Relaxed structures: Mn2Fe2Co

Films of Mn2Fe2Co were cut with (100) or (110) faces. Each has the bulk's composition, and bare surfaces. Indices refer to the conventional cell of the ordered crystal (C2/m). The in-plane lattice was held at the bulk's, and all atoms relaxed.

The (110) surface of Mn2Fe2Co (C2/m), 11.1 Å film, spin-polarized, relaxed in PBEsol:
15
Lattice="2.3992 0 0 -0.7112 6.064 0 0 0 23.324" pbc="T T F"
Fe 0.986 1.098 6.627
Mn 0.04 3.273 7.26
Co 1.655 5.426 7.943
Mn 1.659 1.598 8.761
Fe 0.856 3.742 9.45
Fe 0.081 5.9 10.163
Mn 0.096 1.988 10.936
Co 1.688 4.192 11.662
Mn 1.592 0.331 12.388
Fe 0.896 2.483 13.161
Fe 0.121 4.641 13.874
Mn 0.029 0.721 14.563
Co 1.721 2.958 15.381
Mn 0.937 5.111 16.064
Fe 0.702 1.221 16.697
